TlAlPAs (Pmn21)

TlAlPAs was derived from InGaPAs (Pmn21; itself made from InP by substitution) by replacing Ga by Al, then replacing In by Tl.

We optimised the atoms and lattice with plane-wave PBEsol in GPAW, keeping the symmetry. For comparison we relaxed it with the machine-learned potential PET-OMat-S.

Computing times, on virtual CPUs of a shared server
Method | k-points | One run
PBEsol (GPAW) | 6×4×4 | 92 s on 2 CPUs
TPSS (VASP) | 6×4×4 | not given
PET-OMat-S | n/a | under 1 s on 1 CPU
One run is the wall time to compute the 8-atom cell from scratch, at fixed geometry with those k-points, plus any analysis of its bands, orbitals and charges, which differs between methods.

The formation energy's elemental references include orthorhombic P.

Formation energy (eV/atom): PBEsol gives −0.138, PET-OMat-S gives −0.158
Volume per atom (Å³): PBEsol gives 24.65, PET-OMat-S gives 25.60
Bulk modulus (GPa): PET-OMat-S gives 57
Highest TO phonon at Γ (cm⁻¹): PBEsol gives 408, PET-OMat-S gives 392

It has no band gap in PBEsol.

At 0 K, PBEsol finds no imaginary vibration at the zone centre.

data_TlAlPAs
_symmetry_space_group_name_H-M 'Pmn21'
_symmetry_Int_Tables_number 31
_cell_length_a 4.095
_cell_length_b 7.173
_cell_length_c 6.714
_cell_angle_alpha 90
_cell_angle_beta 90
_cell_angle_gamma 90
loop_
_atom_site_label
_atom_site_fract_x
_atom_site_fract_y
_atom_site_fract_z
P1 0 0.0542 0.6346
Al1 0 0.071 0.9933
As1 0 0.3933 0.1136
Tl1 0 0.3975 0.5085

Al has 1 As at 2.45 and 3 P at 2.41 to 2.43 Å; Tl has 3 As at 2.63 to 2.65 and 1 P at 2.60 Å.